Relaxed structures: Ba3La4O9

In Ba3La4O9, one O atom in 18 (site 3 of 3) was replaced by P, S or Br. All runs used one cell of 32 atoms, in which the atoms and the lattice relaxed.

Ba3La4O9 (R3), relaxed in r2SCAN:
{"group": "R3", "cell": {"a": 6.364, "c": 27.071}, "sites": [["Ba", "3a", 0, 0, 0.4272], ["Ba", "3a", 0, 0, 0.8279], ["Ba", "3a", 0, 0, 0.9999], ["La", "3a", 0, 0, 0.1309], ["La", "3a", 0, 0, 0.26], ["La", "3a", 0, 0, 0.5676], ["La", "3a", 0, 0, 0.695], ["O", "9b", 0.0044, 0.4063, 0.4134], ["O", "9b", 0.0086, 0.5977, 0.8542], ["O", "9b", 0.0694, 0.7176, 0.3]]}

Ba3La4O9 (R3), relaxed in HISS:
{"group": "R3", "cell": {"a": 6.338, "c": 27.007}, "sites": [["Ba", "3a", 0, 0, 0.4281], ["Ba", "3a", 0, 0, 0.8277], ["Ba", "3a", 0, 0, 0], ["La", "3a", 0, 0, 0.1308], ["La", "3a", 0, 0, 0.2597], ["La", "3a", 0, 0, 0.5678], ["La", "3a", 0, 0, 0.695], ["O", "9b", 0.0043, 0.405, 0.4134], ["O", "9b", 0.0099, 0.5987, 0.8544], ["O", "9b", 0.0699, 0.7166, 0.2997]]}

P substituting for O (site 3 of 3) in Ba3La4O9 (R3), 1 in 18, spin-polarized, relaxed in r2SCAN:
32
Lattice="3.2279 5.5121 0.0576 -3.2296 5.5115 -0.099 3.669 -1.8994 18.3857" pbc="T T T"
La -0.25 7.436 0.704
Ba -0.29 3.687 1.64
O -1.61 5.965 2.003
O 1.712 6.853 2.029
O 2.314 3.832 2.077
La 2.966 5.529 3.508
Ba -0.149 6.817 4.238
P 1.677 9.289 4.835
O 0.925 1.604 5.498
O 1.714 5.259 5.586
La 0.619 3.586 6.686
La 3.67 5.499 7.264
O 1.954 9.57 8.381
O 1.111 1.849 8.51
O 1.846 5.026 8.653
Ba 0.463 7.313 9.128
La 0.412 3.647 10.076
Ba 3.597 5.483 11.07
O 2.238 7.692 11.373
O 2.956 0.004 11.451
O 2.296 3.258 11.47
La 3.561 1.82 12.86
Ba 0.316 3.659 13.586
O 1.672 1.555 14.497
O 4.222 3.563 14.514
O 1.482 5.876 14.455
La 3.504 5.5 15.594
La 3.492 1.835 16.3
O 4.037 3.768 17.508
O 1.628 5.928 17.493
O 4.776 6.905 17.608
Ba 6.641 3.679 18.312

P substituting for O (site 3 of 3) in Ba3La4O9 (R3), 1 in 18, spin-polarized, relaxed in PBEsol:
32
Lattice="3.1823 5.4492 0.0068 -3.2198 5.4709 -0.1324 3.5999 -2.0348 18.1676" pbc="T T T"
La -0.262 7.439 0.69
Ba -0.288 3.731 1.575
O 2.287 3.913 1.918
O 1.702 6.862 1.904
O -1.57 5.982 1.967
La 2.945 5.567 3.454
Ba -0.115 6.686 4.221
P -1.539 3.743 4.587
O 0.899 1.418 5.357
O 1.681 5.097 5.441
La 0.561 3.424 6.519
La 3.59 5.301 7.171
O 1.854 9.221 8.098
O 1.149 1.761 8.289
O 1.66 4.877 8.395
Ba 0.415 7.121 8.963
La 0.365 3.484 9.879
O 2.192 7.504 11.212
O 2.871 -0.19 11.365
O 2.174 3.124 11.357
Ba 3.49 5.313 11.562
La 3.484 1.674 12.661
Ba 0.26 3.512 13.397
O 1.489 5.746 14.141
O 1.608 1.355 14.22
O 4.082 3.452 14.236
La 3.416 5.343 15.432
La 3.423 1.705 16.048
O 3.947 3.621 17.236
O 1.569 5.769 17.18
O 4.668 6.717 17.265
Ba 6.514 3.532 18.061

P substituting for O (site 3 of 3) in Ba3La4O9 (R3), 1 in 18, spin-polarized, relaxed in HISS:
32
Lattice="3.2138 5.493 0.0527 -3.2179 5.4938 -0.1023 3.6513 -1.9078 18.3428" pbc="T T T"
La -0.25 7.42 0.698
Ba -0.293 3.684 1.632
O 2.3 3.839 2.046
O -1.588 5.955 2.011
O 1.705 6.853 2.029
La 2.957 5.513 3.488
Ba -0.14 6.781 4.229
P -1.535 3.762 4.758
O 0.942 1.576 5.494
O 1.743 5.202 5.563
La 0.619 3.555 6.669
La 3.654 5.461 7.241
O 1.937 9.506 8.347
O 1.102 1.829 8.491
O 1.819 4.992 8.612
Ba 0.45 7.275 9.121
La 0.402 3.623 10.05
Ba 3.574 5.456 11.027
O 2.226 7.651 11.345
O 2.932 -0.008 11.421
O 2.283 3.243 11.436
La 3.537 1.805 12.832
Ba 0.306 3.638 13.551
O 1.455 5.852 14.426
O 1.658 1.546 14.463
O 4.196 3.536 14.479
La 3.481 5.474 15.556
La 3.473 1.821 16.259
O 1.62 5.894 17.44
O 4.023 3.759 17.452
O 4.742 6.878 17.552
Ba 6.603 3.66 18.272

P substituting for O (site 3 of 3) in Ba3La4O9 (R3), 1 in 18, spin-polarized, relaxed in HSE06:
32
Lattice="3.217 5.5029 0.0637 -3.2206 5.5032 -0.0935 3.6601 -1.8779 18.3685" pbc="T T T"
La -0.25 7.423 0.7
Ba -0.297 3.68 1.67
O -1.588 5.958 2.022
O 1.707 6.853 2.042
O 2.305 3.829 2.06
La 2.956 5.505 3.493
Ba -0.149 6.804 4.251
P 1.675 9.28 4.846
O 0.945 1.607 5.518
O 1.745 5.224 5.571
La 0.624 3.583 6.686
La 3.663 5.498 7.268
O 1.945 9.551 8.377
O 1.109 1.86 8.509
O 1.823 5.032 8.634
Ba 0.457 7.312 9.136
La 0.406 3.656 10.072
Ba 3.579 5.491 11.071
O 2.936 0.015 11.444
O 2.231 7.688 11.373
O 2.284 3.277 11.468
La 3.544 1.833 12.852
Ba 0.313 3.671 13.585
O 1.666 1.572 14.491
O 4.201 3.57 14.501
O 1.466 5.886 14.452
La 3.489 5.505 15.576
La 3.481 1.851 16.294
O 4.039 3.794 17.477
O 1.628 5.926 17.471
O 4.756 6.926 17.599
Ba 6.616 3.692 18.302

S substituting for O (site 3 of 3) in Ba3La4O9 (R3), 1 in 18, relaxed in r2SCAN:
32
Lattice="3.1912 5.4967 0.0172 -3.2617 5.5372 -0.1108 3.5991 -2.0109 18.2877" pbc="T T T"
La -0.268 7.483 0.691
Ba -0.272 3.73 1.67
O -1.579 6.008 2.024
O 1.704 6.9 1.981
O 2.335 3.86 2.069
La 2.991 5.58 3.495
Ba -0.114 6.843 4.231
S -1.568 3.827 4.705
O 0.961 1.527 5.46
O 1.665 5.168 5.514
La 0.502 3.486 6.571
La 3.586 5.39 7.166
O 1.815 9.422 8.195
O 1.024 1.758 8.446
O 1.748 4.943 8.564
Ba 0.339 7.215 9.051
La 0.317 3.568 9.973
Ba 3.464 5.409 11.01
O 2.872 -0.079 11.333
O 2.104 7.625 11.267
O 2.177 3.176 11.394
La 3.457 1.729 12.773
Ba 0.216 3.582 13.494
O 1.368 5.817 14.341
O 1.576 1.471 14.388
O 4.116 3.481 14.406
La 3.389 5.421 15.485
La 3.409 1.752 16.208
O 3.94 3.69 17.4
O 1.511 5.87 17.394
O 4.646 6.827 17.448
Ba 6.542 3.58 18.197

S substituting for O (site 3 of 3) in Ba3La4O9 (R3), 1 in 18, relaxed in PBEsol:
32
Lattice="3.1602 5.4513 0.0008 -3.2301 5.4919 -0.1196 3.5463 -2.038 18.0931" pbc="T T T"
La -0.259 7.447 0.69
Ba -0.271 3.73 1.659
O 1.702 6.882 1.91
O 2.31 3.885 1.958
O -1.537 5.984 1.996
La 2.966 5.569 3.462
Ba -0.103 6.752 4.217
S -1.561 3.789 4.593
O 0.917 1.443 5.349
O 1.658 5.078 5.395
La 0.477 3.418 6.458
La 3.529 5.305 7.113
O 1.757 9.211 8.018
O 1.073 1.759 8.267
O 1.592 4.896 8.342
Ba 0.336 7.125 8.94
La 0.305 3.498 9.822
O 2.114 7.533 11.169
O 2.818 -0.174 11.279
O 2.108 3.139 11.305
Ba 3.414 5.335 11.478
La 3.418 1.68 12.608
Ba 0.201 3.526 13.343
O 1.412 5.767 14.092
O 1.545 1.363 14.157
O 4.015 3.457 14.177
La 3.344 5.352 15.362
La 3.368 1.708 15.999
O 1.496 5.776 17.132
O 3.901 3.627 17.174
O 4.584 6.739 17.191
Ba 6.456 3.525 18

S substituting for O (site 3 of 3) in Ba3La4O9 (R3), 1 in 18, relaxed in HISS:
32
Lattice="3.1766 5.4802 0.0156 -3.2469 5.5207 -0.1081 3.5716 -2.0037 18.2315" pbc="T T T"
La -0.264 7.463 0.691
Ba -0.271 3.723 1.678
O 2.323 3.861 2.041
O -1.551 5.993 2.036
O 1.7 6.894 1.989
La 2.982 5.561 3.481
Ba -0.109 6.814 4.23
S -1.566 3.816 4.697
O 0.955 1.516 5.445
O 1.667 5.136 5.487
La 0.495 3.471 6.552
La 3.562 5.372 7.137
O 1.796 9.382 8.163
O 1.012 1.757 8.416
O 1.718 4.926 8.521
Ba 0.325 7.197 9.039
La 0.304 3.559 9.944
Ba 3.437 5.396 10.959
O 2.089 7.598 11.233
O 2.844 -0.08 11.297
O 2.162 3.173 11.353
La 3.43 1.726 12.737
Ba 0.205 3.574 13.455
O 1.563 1.473 14.349
O 1.341 5.802 14.305
O 4.089 3.462 14.367
La 3.364 5.406 15.442
La 3.385 1.75 16.161
O 3.92 3.692 17.339
O 1.5 5.844 17.335
O 4.605 6.813 17.386
Ba 6.499 3.572 18.149

S substituting for O (site 3 of 3) in Ba3La4O9 (R3), 1 in 18, relaxed in HSE06:
32
Lattice="3.1798 5.489 0.0223 -3.2516 5.5302 -0.1039 3.5831 -1.989 18.2543" pbc="T T T"
La -0.266 7.469 0.689
Ba -0.274 3.722 1.706
O 2.328 3.858 2.049
O -1.552 6.002 2.047
O 1.702 6.9 1.996
La 2.984 5.558 3.486
Ba -0.115 6.832 4.246
S -1.569 3.827 4.71
O 0.96 1.528 5.458
O 1.673 5.148 5.497
La 0.499 3.485 6.561
La 3.571 5.395 7.16
O 1.807 9.413 8.178
O 1.023 1.778 8.426
O 1.726 4.957 8.544
Ba 0.333 7.218 9.049
La 0.31 3.581 9.958
Ba 3.443 5.419 11.005
O 2.85 -0.063 11.31
O 2.095 7.628 11.255
O 2.161 3.199 11.384
La 3.439 1.743 12.753
Ba 0.212 3.594 13.482
O 1.351 5.827 14.325
O 1.568 1.484 14.365
O 4.093 3.485 14.383
La 3.372 5.426 15.456
La 3.394 1.766 16.19
O 3.935 3.711 17.361
O 1.505 5.865 17.36
O 4.617 6.842 17.417
Ba 6.51 3.591 18.173

Br substituting for O (site 3 of 3) in Ba3La4O9 (R3), 1 in 18, relaxed in r2SCAN:
32
Lattice="3.2369 5.5228 0.0009 -3.2355 5.5233 -0.1142 3.5611 -2.0269 18.3781" pbc="T T T"
La -0.205 7.541 0.731
Ba -0.202 3.822 1.385
O 2.408 4.016 1.931
O 1.805 7.036 1.931
O -1.456 6.073 2.156
La 2.993 5.711 3.441
Ba -0.125 6.755 4.344
Br -1.416 3.7 4.51
O 1.767 5.006 5.41
O 0.898 1.378 5.457
La 0.635 3.42 6.686
La 3.599 5.376 7.289
O 1.889 9.319 8.074
O 1.056 1.76 8.454
O 1.64 4.888 8.456
Ba 0.373 7.193 9.085
La 0.289 3.541 10.055
O 2.14 7.639 11.344
O 2.804 -0.13 11.444
O 2.091 3.228 11.531
Ba 3.456 5.427 11.891
La 3.432 1.733 12.779
Ba 0.189 3.586 13.627
O 1.555 1.295 14.33
O 1.497 5.904 14.291
O 3.958 3.548 14.375
La 3.392 5.445 15.66
La 3.392 1.761 16.173
O 3.838 3.654 17.527
O 4.732 6.777 17.502
O 4.776 0.433 17.583
Ba 6.542 3.635 18.204

Br substituting for O (site 3 of 3) in Ba3La4O9 (R3), 1 in 18, relaxed in PBEsol:
32
Lattice="3.2003 5.4741 -0.0079 -3.2031 5.4772 -0.1184 3.5138 -2.0343 18.2015" pbc="T T T"
La -0.202 7.49 0.732
Ba -0.199 3.808 1.356
O 2.385 4.021 1.868
O 1.819 7.002 1.878
O -1.399 6.029 2.18
La 2.971 5.677 3.395
Ba -0.099 6.661 4.334
Br -1.408 3.661 4.45
O 0.89 1.343 5.395
O 1.77 4.94 5.36
La 0.614 3.365 6.612
La 3.55 5.3 7.2
O 1.845 9.191 7.969
O 1.05 1.733 8.353
O 1.594 4.833 8.359
Ba 0.363 7.1 8.979
La 0.27 3.489 9.952
O 2.1 7.54 11.211
O 2.742 -0.148 11.322
O 2.037 3.199 11.444
Ba 3.4 5.363 11.804
La 3.379 1.697 12.647
Ba 0.178 3.538 13.5
O 1.458 5.831 14.146
O 1.521 1.272 14.19
O 3.907 3.494 14.236
La 3.34 5.381 15.52
La 3.343 1.729 16.003
O 4.665 6.697 17.319
O 4.723 0.41 17.407
O 3.786 3.612 17.356
Ba 6.446 3.589 17.998

Br substituting for O (site 3 of 3) in Ba3La4O9 (R3), 1 in 18, relaxed in HSE06:
32
Lattice="3.2252 5.5146 0.0072 -3.2313 5.5193 -0.1086 3.5561 -2.0076 18.3428" pbc="T T T"
La -0.206 7.531 0.739
Ba -0.202 3.819 1.388
O 2.405 4.016 1.911
O 1.808 7.027 1.938
O -1.435 6.069 2.179
La 2.988 5.693 3.431
Ba -0.132 6.741 4.361
Br -1.416 3.695 4.505
O 1.77 4.99 5.397
O 0.894 1.376 5.458
La 0.632 3.422 6.676
La 3.587 5.382 7.287
O 1.882 9.333 8.063
O 1.049 1.78 8.438
O 1.626 4.893 8.434
Ba 0.369 7.189 9.06
La 0.285 3.556 10.045
O 2.124 7.637 11.317
O 2.787 -0.111 11.418
O 2.072 3.254 11.534
Ba 3.441 5.441 11.881
La 3.421 1.747 12.755
Ba 0.195 3.601 13.613
O 1.558 1.303 14.31
O 1.487 5.922 14.276
O 3.937 3.548 14.365
La 3.382 5.451 15.638
La 3.386 1.772 16.148
O 4.78 0.45 17.548
O 3.82 3.666 17.5
O 4.722 6.764 17.471
Ba 6.515 3.642 18.171
